Computed properties of FeTa2TeS5 (Cm)

This crystal was modelled from FeNb2S6 (C2/m) by replacing 16.7% of the S by Te in an ordered pattern, then replacing Nb by Ta.

Method
Structure relaxed by r2SCAN+rVV10 in our DFT code. Also run on that structure: the hybrid HSE06 (our DFT code).

Computing times, on virtual CPUs of a shared AMD EPYC server
Method | k-points | One run
r2SCAN+rVV10 (our DFT code) | 9×9×9 | 2.5 min on 6 CPUs
r2SCAN+rVV10 (VASP) | 9×9×9 | not given
MGGAC (VASP) | 9×9×9 | not given
r2SCAN (our DFT code) | 9×9×9 | 2.6 min on 4 CPUs
HISS (our DFT code) | 5×5×5 | 1.7 min on 6 CPUs
HSE06 (our DFT code) | 9×9×9 | 4.1 min on 16 CPUs
HSE06 (VASP) | 5×5×5 | not given
PBEsol+DMFT (w2dynamics) | 10×10×10 | not given
One run is the wall time to compute the 9-atom cell from scratch, at fixed geometry with those k-points, plus any analysis of its bands, orbitals and charges, which differs between methods. DMFT's k-points and times are for primitive cells, which can have fewer atoms, and one run covers its bands and all the iterations of its loop.

A machine-learned potential finds that this structure, once disturbed, distorts and gains at least 14 meV per atom. r2SCAN+rVV10 tends to overstate a metal's moments. The formation energy's elemental references include the S8 molecule. HSE06 tends to make a metal's bands too wide and its moments too large, so a GGA is often nearer to measurement. The density of states is a broadened average over interpolated bands, and can be 20% or more from the value at the Fermi level itself. Bulk FeTa2TeS5 was computed with parallel spins. At its relaxed geometry under rVV10, the lower of two antiparallel starts ends within 15 meV per magnetic atom, so the true order is left open.

Properties
Formation energy (eV/atom): r2SCAN+rVV10 gives −0.888
Spin moment per atom (μB): r2SCAN+rVV10 gives 0.26, HSE06 gives 0.25
Volume per atom (Å³): r2SCAN+rVV10 gives 20.60
Density of states at E_F (states/eV per atom): r2SCAN+rVV10 gives 0.16, HSE06 gives 0.07

It has no band gap in r2SCAN+rVV10, and the states at the Fermi level are mainly Fe d and Ta d. It has none in HSE06 either. Local-orbital LDA in the program SIESTA disagrees on the density of states at E_F, giving 0.50 states/eV per atom. OptB88-vdW in the program VASP disagrees on the density of states at E_F, giving 0.40 states/eV per atom. Dynamical mean-field theory (PBEsol+DMFT in w2dynamics; U = 6.6 eV and J = 0.82 eV on Fe d; a static U of 3 eV on S p and 2 eV on Te p) describes the paramagnet at 600 K. Such results depend on U and J, and some true Mott insulators stay metals. The paramagnet is a bad metal, in which d electrons of Fe scatter too strongly to form quasiparticles, so it has no mass enhancement. It has unscreened d moments of up to 2.1 μB.

Structure
data_FeTa2TeS5
_symmetry_space_group_name_H-M 'Cm'
_symmetry_Int_Tables_number 8
_cell_length_a 12.714
_cell_length_b 3.31
_cell_length_c 9.921
_cell_angle_alpha 90
_cell_angle_beta 117.33
_cell_angle_gamma 90
loop_
_atom_site_label
_atom_site_fract_x
_atom_site_fract_y
_atom_site_fract_z
Te1 0.0115 0 0.7541
S1 0.0077 0 0.2398
S2 0.8034 0 0.8841
S3 0.2016 0 0.1219
S4 0.667 0 0.5485
S5 0.3196 0 0.4486
Fe1 0.0035 0 0.0089
Ta1 0.667 0 0.2853
Ta2 0.3188 0 0.7088